Relaxed structures: LiThNSe

In LiThNSe, one Li atom in 8 was replaced by Na, Cd or Pb. All runs used one cell of 32 atoms, in which the atoms and the lattice relaxed.

LiThNSe (R-3m), relaxed in r2SCAN (VASP):
{"group": "R-3m", "cell": {"a": 4.075, "c": 31.902}, "sites": [["Li", "6c", 0, 0, 0.1942], ["N", "6c", 0, 0, 0.3049], ["Se", "6c", 0, 0, 0.1124], ["Th", "6c", 0, 0, 0.3789]]}

LiThNSe (R-3m), relaxed in PBEsol (VASP):
{"group": "R-3m", "cell": {"a": 4.043, "c": 31.55}, "sites": [["Li", "6c", 0, 0, 0.1945], ["N", "6c", 0, 0, 0.3048], ["Se", "6c", 0, 0, 0.112], ["Th", "6c", 0, 0, 0.3791]]}

Na substituting for Li in LiThNSe (R-3m), 1 in 8, relaxed in r2SCAN (VASP):
{"group": "R3m", "cell": {"a": 8.18, "c": 32.179}, "sites": [["Li", "3a", 0, 0, 0.8056], ["Li", "9b", 0.1671, 0.3341, 0.5278], ["Li", "9b", 0.1687, 0.3373, 0.1378], ["N", "3a", 0, 0, 0.3048], ["N", "3a", 0, 0, 0.6952], ["N", "9b", 0.1675, 0.335, 0.0282], ["N", "9b", 0.1677, 0.3355, 0.639], ["Na", "3a", 0, 0, 0.1932], ["Se", "3a", 0, 0, 0.109], ["Se", "3a", 0, 0, 0.8879], ["Se", "9b", 0.167, 0.334, 0.4456], ["Se", "9b", 0.174, 0.348, 0.2228], ["Th", "3a", 0, 0, 0.3783], ["Th", "3a", 0, 0, 0.6218], ["Th", "9b", 0.0002, 0.5001, 0.3785], ["Th", "9b", 0.0006, 0.5003, 0.6217]]}

Na substituting for Li in LiThNSe (R-3m), 1 in 8, relaxed in PBEsol (VASP):
{"group": "R3m", "cell": {"a": 8.116, "c": 31.855}, "sites": [["Li", "3a", 0, 0, 0.8054], ["Li", "9b", 0.1672, 0.3345, 0.5278], ["Li", "9b", 0.169, 0.3379, 0.1378], ["N", "3a", 0, 0, 0.3046], ["N", "3a", 0, 0, 0.6955], ["N", "9b", 0.1674, 0.3349, 0.0283], ["N", "9b", 0.1677, 0.3355, 0.6389], ["Na", "3a", 0, 0, 0.1932], ["Se", "3a", 0, 0, 0.1085], ["Se", "3a", 0, 0, 0.8884], ["Se", "9b", 0.167, 0.334, 0.445], ["Se", "9b", 0.1745, 0.3489, 0.2233], ["Th", "3a", 0, 0, 0.3785], ["Th", "3a", 0, 0, 0.6219], ["Th", "9b", 0, 0.5, 0.3787], ["Th", "9b", 0.0006, 0.5003, 0.6215]]}

Cd substituting for Li in LiThNSe (R-3m), 1 in 8, spin-polarized, relaxed in r2SCAN (VASP):
{"group": "R3m", "cell": {"a": 8.175, "c": 32.369}, "sites": [["Cd", "3a", 0, 0, 0.3057], ["Li", "3a", 0, 0, 0.695], ["Li", "9b", 0.0064, 0.5032, 0.3071], ["Li", "9b", 0.0076, 0.5038, 0.6961], ["N", "3a", 0, 0, 0.1954], ["N", "3a", 0, 0, 0.8043], ["N", "9b", 0.0026, 0.5013, 0.8049], ["N", "9b", 0.1676, 0.3351, 0.5273], ["Se", "3a", 0, 0, 0.3884], ["Se", "3a", 0, 0, 0.612], ["Se", "9b", 0.0013, 0.5006, 0.3877], ["Se", "9b", 0.014, 0.507, 0.6123], ["Th", "3a", 0, 0, 0.122], ["Th", "3a", 0, 0, 0.8758], ["Th", "9b", 0.0014, 0.5007, 0.1216], ["Th", "9b", 0.1682, 0.3364, 0.2101]]}

Cd substituting for Li in LiThNSe (R-3m), 1 in 8, spin-polarized, relaxed in PBEsol (VASP):
{"group": "R3m", "cell": {"a": 8.105, "c": 32.027}, "sites": [["Cd", "3a", 0, 0, 0.306], ["Li", "3a", 0, 0, 0.6952], ["Li", "9b", 0.0067, 0.5034, 0.6961], ["Li", "9b", 0.0072, 0.5036, 0.3069], ["N", "3a", 0, 0, 0.1952], ["N", "3a", 0, 0, 0.8043], ["N", "9b", 0.001, 0.5005, 0.8047], ["N", "9b", 0.167, 0.334, 0.5276], ["Se", "3a", 0, 0, 0.3892], ["Se", "3a", 0, 0, 0.6113], ["Se", "9b", 0.0012, 0.5006, 0.3883], ["Se", "9b", 0.0142, 0.5071, 0.6115], ["Th", "3a", 0, 0, 0.1217], ["Th", "3a", 0, 0, 0.8761], ["Th", "9b", 0.0006, 0.5003, 0.1214], ["Th", "9b", 0.1676, 0.3353, 0.2105]]}

Pb substituting for Li in LiThNSe (R-3m), 1 in 8, spin-polarized, relaxed in r2SCAN (VASP):
{"group": "R3m", "cell": {"a": 8.187, "c": 33.2}, "sites": [["Li", "3a", 0, 0, 0.8039], ["Li", "9b", 0.002, 0.501, 0.8002], ["Li", "9b", 0.1689, 0.3379, 0.5269], ["N", "3a", 0, 0, 0.3061], ["N", "3a", 0, 0, 0.6955], ["N", "9b", 0.1689, 0.3377, 0.0278], ["N", "9b", 0.169, 0.338, 0.6406], ["Pb", "3a", 0, 0, 0.1974], ["Se", "3a", 0, 0, 0.1021], ["Se", "3a", 0, 0, 0.8888], ["Se", "9b", 0.1672, 0.3343, 0.4451], ["Se", "9b", 0.1836, 0.3673, 0.2257], ["Th", "3a", 0, 0, 0.3776], ["Th", "3a", 0, 0, 0.6252], ["Th", "9b", 0.0003, 0.5001, 0.6238], ["Th", "9b", 0.1673, 0.3345, 0.711]]}

Pb substituting for Li in LiThNSe (R-3m), 1 in 8, spin-polarized, relaxed in PBEsol (VASP):
{"group": "R3m", "cell": {"a": 8.114, "c": 32.814}, "sites": [["Li", "3a", 0, 0, 0.6958], ["Li", "9b", 0.0058, 0.5029, 0.3069], ["Li", "9b", 0.1671, 0.3342, 0.0327], ["N", "3a", 0, 0, 0.1941], ["N", "3a", 0, 0, 0.8041], ["N", "9b", 0.0038, 0.5019, 0.8053], ["N", "9b", 0.0042, 0.5021, 0.193], ["Pb", "3a", 0, 0, 0.3031], ["Se", "3a", 0, 0, 0.3975], ["Se", "3a", 0, 0, 0.6105], ["Se", "9b", 0.0013, 0.5007, 0.3889], ["Se", "9b", 0.0345, 0.5173, 0.6074], ["Th", "3a", 0, 0, 0.1221], ["Th", "3a", 0, 0, 0.8747], ["Th", "9b", 0.0012, 0.5006, 0.122], ["Th", "9b", 0.1669, 0.3338, 0.2098]]}
